Relaxed structures: Sr3Cu3Zn8

The amount of Al in Sr3Cu3Zn8 was varied, by putting it in place of one Zn atom (4-fold site) in cells of 28 and 14 atoms. In each cell the atoms and the lattice relaxed.

Sr3Cu3Zn8 (Immm), relaxed in PBEsol:
{"group": "Immm", "cell": {"a": 4.332, "b": 9.931, "c": 12.36}, "sites": [["Cu", "2d", 0, 0.5, 0], ["Cu", "4h", 0, 0.2285, 0.5], ["Sr", "2a", 0, 0, 0], ["Sr", "4i", 0, 0, 0.3152], ["Zn", "8l", 0, 0.2865, 0.108], ["Zn", "8l", 0, 0.328, 0.3168]]}

Sr3Cu3Zn8 (Immm), relaxed in HSE06:
{"group": "Immm", "cell": {"a": 4.423, "b": 10.44, "c": 12.619}, "sites": [["Cu", "2d", 0, 0.5, 0], ["Cu", "4h", 0, 0.2431, 0.5], ["Sr", "2a", 0, 0, 0], ["Sr", "4i", 0, 0, 0.3193], ["Zn", "8l", 0, 0.2847, 0.104], ["Zn", "8l", 0, 0.3168, 0.3108]]}

Sr3Cu3Zn8 (Immm), relaxed in HISS:
{"group": "Immm", "cell": {"a": 4.398, "b": 10.51, "c": 12.592}, "sites": [["Cu", "2d", 0, 0.5, 0], ["Cu", "4h", 0, 0.2461, 0.5], ["Sr", "2a", 0, 0, 0], ["Sr", "4i", 0, 0, 0.3191], ["Zn", "8l", 0, 0.2842, 0.1029], ["Zn", "8l", 0, 0.3104, 0.3085]]}

Al substituting for Zn (4-fold site) in Sr3Cu3Zn8 (Immm), 6.25% Al, relaxed in r2SCAN:
28
Lattice="-2.1577 -5.219 -6.1506 2.1538 -5.2936 6.2104 -8.637 -0.0033 0.0049" pbc="T T T"
Sr -6.472 -5.217 -6.13
Zn -8.627 -7.247 -3.757
Zn -4.326 -7.224 -3.784
Zn -8.609 -3.216 -3.775
Zn -4.343 -3.235 -3.797
Sr -2.159 -5.248 -2.287
Sr -6.474 -5.294 -2.174
Zn -4.322 -3.011 -1.261
Zn -8.639 -7.495 -1.213
Zn -4.319 -7.505 -1.225
Zn -8.631 -3.034 -1.245
Cu -0.085 -5.253 0.014
Cu -4.226 -5.245 0.006
Cu -2.163 -2.732 0.009
Cu -6.477 -2.632 0.027
Cu -6.481 -7.915 0.059
Cu -2.162 -7.814 0.055
Zn -4.322 -7.485 1.315
Zn -0.002 -7.514 1.323
Zn -4.317 -3.023 1.299
Zn -0.003 -2.997 1.293
Sr -6.498 -5.249 2.194
Sr -2.135 -5.25 2.301
Zn 0.008 -7.252 3.88
Al -4.337 -7.189 3.907
Zn -4.335 -3.357 3.856
Zn 0.01 -3.298 3.851
Sr 2.112 -5.29 6.159

Al substituting for Zn (4-fold site) in Sr3Cu3Zn8 (Immm), 6.25% Al, relaxed in PBEsol:
28
Lattice="-2.1571 -5.0185 -6.1455 2.1556 -5.0693 6.1867 -8.6369 -0.0013 0.0041" pbc="T T T"
Sr -6.44 -5.013 -6.127
Zn -8.646 -6.832 -3.843
Zn -4.307 -6.828 -3.844
Zn -8.615 -3.201 -3.829
Zn -4.337 -3.208 -3.849
Sr -2.163 -5.034 -2.258
Sr -6.476 -5.102 -2.228
Zn -8.634 -7.22 -1.286
Zn -4.323 -7.208 -1.275
Zn -8.63 -2.893 -1.295
Zn -4.325 -2.88 -1.304
Sr -0.04 -10.083 0.043
Cu -6.48 -7.448 0.043
Cu -2.158 -7.394 0.033
Cu -0.03 -5.051 -0.003
Cu -4.29 -5.021 0.01
Cu -6.47 -2.673 0.004
Cu -2.169 -2.703 0
Zn -4.322 -7.165 1.334
Zn 0.002 -7.196 1.335
Zn -0.002 -2.888 1.303
Zn -4.318 -2.891 1.352
Sr -6.508 -5.026 2.243
Sr -2.128 -5.03 2.269
Al -4.325 -6.757 3.937
Zn 0 -6.845 3.903
Zn -4.322 -3.417 3.941
Zn -0.002 -3.256 3.877

Al substituting for Zn (4-fold site) in Sr3Cu3Zn8 (Immm), 6.25% Al, relaxed in HSE06:
28
Lattice="-2.2018 -5.2315 -6.269 2.1972 -5.3017 6.3263 -8.8157 -0.0039 0.0062" pbc="T T T"
Sr -6.602 -5.232 -6.244
Zn -4.414 -7.204 -3.864
Zn -4.436 -3.28 -3.875
Zn -8.807 -7.232 -3.84
Zn -8.783 -3.248 -3.846
Sr -2.203 -5.254 -2.321
Sr -6.609 -5.311 -2.193
Zn -4.408 -7.546 -1.252
Zn -8.806 -3.019 -1.272
Zn -4.417 -2.99 -1.293
Zn -8.82 -7.531 -1.244
Cu -4.301 -5.256 0.002
Cu -0.098 -5.267 0.014
Cu -2.21 -2.742 0.007
Cu -6.61 -2.628 0.016
Cu -6.615 -7.923 0.062
Cu -2.208 -7.818 0.055
Zn -4.412 -7.515 1.347
Zn -0.002 -7.547 1.348
Zn -4.408 -3.012 1.328
Zn -0.003 -2.989 1.315
Sr -6.628 -5.261 2.219
Sr -2.184 -5.264 2.344
Zn -4.428 -3.424 3.943
Zn 0.012 -3.337 3.925
Al -4.431 -7.157 3.982
Zn 0.009 -7.229 3.956
Sr 2.151 -5.299 6.265

Al substituting for Zn (4-fold site) in Sr3Cu3Zn8 (Immm), 6.25% Al, relaxed in HISS:
28
Lattice="-2.1924 -5.2541 -6.2519 2.1877 -5.3283 6.3122 -8.7744 -0.0041 0.005" pbc="T T T"
Sr -6.577 -5.255 -6.227
Zn -8.764 -7.319 -3.802
Zn -4.398 -7.286 -3.83
Zn -8.745 -3.216 -3.818
Zn -4.415 -3.249 -3.844
Sr -2.192 -5.28 -2.331
Sr -6.578 -5.33 -2.185
Zn -8.767 -3.034 -1.257
Zn -4.394 -3.002 -1.278
Zn -8.779 -7.564 -1.225
Zn -4.387 -7.585 -1.238
Cu -4.266 -5.282 0
Cu -0.109 -5.29 0.017
Cu -2.198 -2.74 0.01
Cu -6.58 -2.615 0.023
Cu -6.584 -7.984 0.063
Cu -2.198 -7.874 0.058
Zn -4.391 -7.561 1.337
Zn -0.002 -7.594 1.341
Zn -4.386 -3.02 1.312
Zn -0.003 -2.994 1.308
Sr -6.594 -5.288 2.206
Sr -2.173 -5.29 2.349
Zn 0.01 -7.319 3.927
Zn -4.406 -3.371 3.906
Zn 0.014 -3.303 3.897
Al -4.41 -7.236 3.958
Sr 2.137 -5.326 6.234

Al substituting for Zn (4-fold site) in Sr3Cu3Zn8 (Immm), 12.5% Al, relaxed in r2SCAN:
14
Lattice="-4.3073 -0.0001 -0.0029 2.1494 -5.2277 -6.1232 -2.1496 -5.3751 6.239" pbc="T T T"
Sr -2.155 -5.325 -2.216
Zn -0.001 -7.561 -1.17
Zn -0.001 -3.052 -1.235
Cu 0 -5.29 0.019
Cu -2.154 -2.684 0.029
Cu -2.154 -7.959 0.102
Zn -4.307 -3.034 1.306
Zn -4.308 -7.57 1.354
Sr -2.153 -5.289 2.239
Zn -2.151 -2.079 2.408
Zn -2.154 -8.571 2.487
Al -4.302 -7.277 3.942
Zn -4.306 -3.384 3.863
Sr -2.149 -5.367 6.208

Al substituting for Zn (4-fold site) in Sr3Cu3Zn8 (Immm), 12.5% Al, relaxed in PBEsol:
14
Lattice="-4.297 0.0002 -0.0023 2.1455 -5.0885 -6.1132 -2.145 -5.1975 6.1996" pbc="T T T"
Zn -0.001 -7.018 -3.767
Zn -0.002 -3.179 -3.779
Sr -2.149 -5.182 -2.215
Zn -0.001 -2.952 -1.267
Zn 0 -7.351 -1.22
Cu 0 -5.13 0.014
Cu -2.148 -2.696 0.01
Sr 0.001 -10.274 0.083
Cu -2.148 -7.637 0.075
Zn -4.297 -7.323 1.343
Zn -4.297 -2.941 1.315
Sr -2.148 -5.118 2.232
Al -4.293 -6.967 3.932
Zn -4.295 -3.377 3.88

Al substituting for Zn (4-fold site) in Sr3Cu3Zn8 (Immm), 12.5% Al, relaxed in HSE06:
14
Lattice="-4.3852 -0.0001 -0.0023 2.1892 -5.2533 -6.2303 -2.1894 -5.3934 6.3413" pbc="T T T"
Zn -0.001 -7.307 -3.794
Zn -0.004 -3.251 -3.819
Sr -2.194 -5.344 -2.233
Zn 0 -3.032 -1.268
Zn 0 -7.612 -1.194
Cu -0.002 -5.311 0.021
Cu -2.193 -2.688 0.014
Cu -2.193 -7.99 0.101
Zn -4.385 -3.036 1.322
Zn -4.386 -7.618 1.383
Sr -2.193 -5.319 2.279
Zn -4.385 -3.434 3.929
Al -4.38 -7.266 4.004
Sr -2.186 -5.389 6.305

Al substituting for Zn (4-fold site) in Sr3Cu3Zn8 (Immm), 12.5% Al, relaxed in HISS:
14
Lattice="-4.3669 -0.0005 -0.0016 2.1807 -5.2666 -6.2102 -2.1818 -5.4186 6.3303" pbc="T T T"
Zn -0.004 -3.214 -3.786
Sr -2.185 -5.359 -2.238
Zn -0.001 -7.638 -1.171
Zn 0 -3.047 -1.249
Cu -0.002 -5.332 0.019
Cu -2.184 -2.675 0.024
Cu -2.184 -8.04 0.111
Zn -4.367 -3.04 1.316
Zn -4.369 -7.661 1.384
Sr -2.185 -5.343 2.274
Zn -2.181 -2.117 2.46
Zn -4.368 -3.399 3.904
Al -4.363 -7.329 3.989
Sr -2.178 -5.415 6.277
